Relaxed structures: SrO2

A uniaxial stress strained SrO2 along [100]. Positive strain is tensile. The atoms and the rest of the lattice relaxed, so that the only stress is the imposed one.

SrO2 (Immm), -2% uniaxial strain along [100], relaxed in HSE06 (VASP):
{"group": "Immm", "cell": {"a": 4.124, "b": 4.503, "c": 4.923}, "sites": [["O", "4h", 0, 0.164, 0.5], ["Sr", "2a", 0, 0, 0]]}

SrO2 (Immm), -2% uniaxial strain along [100], relaxed in PBEsol (VASP):
{"group": "Immm", "cell": {"a": 4.128, "b": 4.439, "c": 4.89}, "sites": [["O", "4h", 0, 0.168, 0.5], ["Sr", "2a", 0, 0, 0]]}

SrO2 (Immm), -2% uniaxial strain along [100], relaxed in r2SCAN (VASP):
{"group": "Immm", "cell": {"a": 4.16, "b": 4.466, "c": 4.92}, "sites": [["O", "4h", 0, 0.1685, 0.5], ["Sr", "2a", 0, 0, 0]]}

SrO2 (Immm), -2% uniaxial strain along [100], relaxed in LDA (SIESTA):
{"group": "Immm", "cell": {"a": 4.109, "b": 4.338, "c": 4.84}, "sites": [["O", "4h", 0, 0.1709, 0.5], ["Sr", "2a", 0, 0, 0]]}

SrO2 (Immm), -1% uniaxial strain along [100], relaxed in HSE06 (VASP):
{"group": "Immm", "cell": {"a": 4.166, "b": 4.476, "c": 4.915}, "sites": [["O", "4h", 0, 0.1652, 0.5], ["Sr", "2a", 0, 0, 0]]}

SrO2 (Immm), -1% uniaxial strain along [100], relaxed in PBEsol (VASP):
{"group": "Immm", "cell": {"a": 4.171, "b": 4.408, "c": 4.884}, "sites": [["O", "4h", 0, 0.1694, 0.5], ["Sr", "2a", 0, 0, 0]]}

SrO2 (Immm), -1% uniaxial strain along [100], relaxed in r2SCAN (VASP):
{"group": "Immm", "cell": {"a": 4.202, "b": 4.436, "c": 4.913}, "sites": [["O", "4h", 0, 0.1698, 0.5], ["Sr", "2a", 0, 0, 0]]}

SrO2 (Immm), -1% uniaxial strain along [100], relaxed in LDA (SIESTA):
{"group": "Immm", "cell": {"a": 4.151, "b": 4.306, "c": 4.834}, "sites": [["O", "4h", 0, 0.1724, 0.5], ["Sr", "2a", 0, 0, 0]]}

SrO2 (Immm), +1% uniaxial strain along [100], relaxed in HSE06 (VASP):
{"group": "Immm", "cell": {"a": 4.251, "b": 4.426, "c": 4.899}, "sites": [["O", "4h", 0, 0.1674, 0.5], ["Sr", "2a", 0, 0, 0]]}

SrO2 (Immm), +1% uniaxial strain along [100], relaxed in PBEsol (VASP):
{"group": "Immm", "cell": {"a": 4.255, "b": 4.351, "c": 4.869}, "sites": [["O", "4h", 0, 0.1719, 0.5], ["Sr", "2a", 0, 0, 0]]}

SrO2 (Immm), +1% uniaxial strain along [100], relaxed in r2SCAN (VASP):
{"group": "Immm", "cell": {"a": 4.287, "b": 4.38, "c": 4.898}, "sites": [["O", "4h", 0, 0.1724, 0.5], ["Sr", "2a", 0, 0, 0]]}

SrO2 (Immm), +1% uniaxial strain along [100], relaxed in LDA (SIESTA):
{"group": "Immm", "cell": {"a": 4.235, "b": 4.246, "c": 4.82}, "sites": [["O", "4h", 0, 0.1752, 0.5], ["Sr", "2a", 0, 0, 0]]}

SrO2 (Immm), +2% uniaxial strain along [100], relaxed in HSE06 (VASP):
{"group": "Immm", "cell": {"a": 4.293, "b": 4.403, "c": 4.89}, "sites": [["O", "4h", 0, 0.1684, 0.5], ["Sr", "2a", 0, 0, 0]]}

SrO2 (Immm), +2% uniaxial strain along [100], relaxed in PBEsol (VASP):
{"group": "Immm", "cell": {"a": 4.297, "b": 4.326, "c": 4.861}, "sites": [["O", "4h", 0, 0.1731, 0.5], ["Sr", "2a", 0, 0, 0]]}

SrO2 (Immm), +2% uniaxial strain along [100], relaxed in r2SCAN (VASP):
{"group": "Immm", "cell": {"a": 4.33, "b": 4.354, "c": 4.89}, "sites": [["O", "4h", 0, 0.1736, 0.5], ["Sr", "2a", 0, 0, 0]]}

SrO2 (Immm), +2% uniaxial strain along [100], relaxed in LDA (SIESTA):
{"group": "Immm", "cell": {"a": 4.218, "b": 4.277, "c": 4.813}, "sites": [["O", "4f", 0.1766, 0, 0.5], ["Sr", "2a", 0, 0, 0]]}

SrO2 (Immm), +2% uniaxial strain along [100], other dimensions held, relaxed in HSE06 (VASP):
{"group": "Immm", "cell": {"a": 4.293, "b": 4.45, "c": 4.907}, "sites": [["O", "4h", 0, 0.1668, 0.5], ["Sr", "2a", 0, 0, 0]]}

SrO2 (Immm), +2% uniaxial strain along [100], other dimensions held, relaxed in PBEsol (VASP):
{"group": "Immm", "cell": {"a": 4.297, "b": 4.379, "c": 4.876}, "sites": [["O", "4h", 0, 0.1712, 0.5], ["Sr", "2a", 0, 0, 0]]}

SrO2 (Immm), +2% uniaxial strain along [100], other dimensions held, relaxed in r2SCAN (VASP):
{"group": "Immm", "cell": {"a": 4.33, "b": 4.407, "c": 4.906}, "sites": [["O", "4h", 0, 0.1717, 0.5], ["Sr", "2a", 0, 0, 0]]}

SrO2 (Immm), +2% uniaxial strain along [100], other dimensions held, relaxed in LDA (SIESTA):
{"group": "Immm", "cell": {"a": 4.274, "b": 4.277, "c": 4.828}, "sites": [["O", "4f", 0.1745, 0, 0.5], ["Sr", "2a", 0, 0, 0]]}
